Relaxed structures: NbPBr

Biaxial strain was applied to NbPBr in the (0001) plane. Positive strain is tensile. Indices refer to the conventional cell of the ordered crystal (P-6m2). The atoms and the rest of the lattice relaxed, so that the only stress is the imposed one.

NbPBr (P-6m2), unstable to distortion according to a learned potential, relaxed in PBE+D3(BJ) (VASP):
{"group": "P-6m2", "cell": {"a": 3.36, "c": 24.162}, "sites": [["Br", "2g", 0, 0, 0.3204], ["Br", "2i", "2/3", "1/3", 0.0751], ["Nb", "1c", "1/3", "2/3", 0], ["Nb", "1f", "2/3", "1/3", 0.5], ["Nb", "2h", "1/3", "2/3", 0.2434], ["P", "2g", 0, 0, 0.182], ["P", "2h", "1/3", "2/3", 0.4346]]}

NbPBr (P-6m2), -0.5% biaxial strain in the (0001) plane, relaxed in PBE+D3(BJ) (VASP):
{"group": "P-6m2", "cell": {"a": 3.344, "c": 24.226}, "sites": [["Br", "2g", 0, 0, 0.3203], ["Br", "2i", "2/3", "1/3", 0.0752], ["Nb", "1c", "1/3", "2/3", 0], ["Nb", "1f", "2/3", "1/3", 0.5], ["Nb", "2h", "1/3", "2/3", 0.2433], ["P", "2g", 0, 0, 0.1817], ["P", "2h", "1/3", "2/3", 0.4344]]}

NbPBr (P-6m2), -1% biaxial strain in the (0001) plane, relaxed in PBE+D3(BJ) (VASP):
{"group": "P-6m2", "cell": {"a": 3.327, "c": 24.295}, "sites": [["Br", "2g", 0, 0, 0.3203], ["Br", "2i", "2/3", "1/3", 0.0752], ["Nb", "1c", "1/3", "2/3", 0], ["Nb", "1f", "2/3", "1/3", 0.5], ["Nb", "2h", "1/3", "2/3", 0.2433], ["P", "2g", 0, 0, 0.1815], ["P", "2h", "1/3", "2/3", 0.4343]]}

NbPBr (P-6m2), -1.5% biaxial strain in the (0001) plane, relaxed in PBE+D3(BJ) (VASP):
{"group": "P-6m2", "cell": {"a": 3.31, "c": 24.357}, "sites": [["Br", "2g", 0, 0, 0.3203], ["Br", "2i", "2/3", "1/3", 0.0753], ["Nb", "1c", "1/3", "2/3", 0], ["Nb", "1f", "2/3", "1/3", 0.5], ["Nb", "2h", "1/3", "2/3", 0.2433], ["P", "2g", 0, 0, 0.1813], ["P", "2h", "1/3", "2/3", 0.434]]}

NbPBr (P-6m2), -1.5% biaxial strain in the (0001) plane, other dimensions held, relaxed in PBE+D3(BJ) (VASP):
{"group": "P-6m2", "cell": {"a": 3.31, "c": 24.161}, "sites": [["Br", "2g", 0, 0, 0.321], ["Br", "2i", "2/3", "1/3", 0.0757], ["Nb", "1c", "1/3", "2/3", 0], ["Nb", "1f", "2/3", "1/3", 0.5], ["Nb", "2h", "1/3", "2/3", 0.2435], ["P", "2g", 0, 0, 0.1811], ["P", "2h", "1/3", "2/3", 0.4337]]}
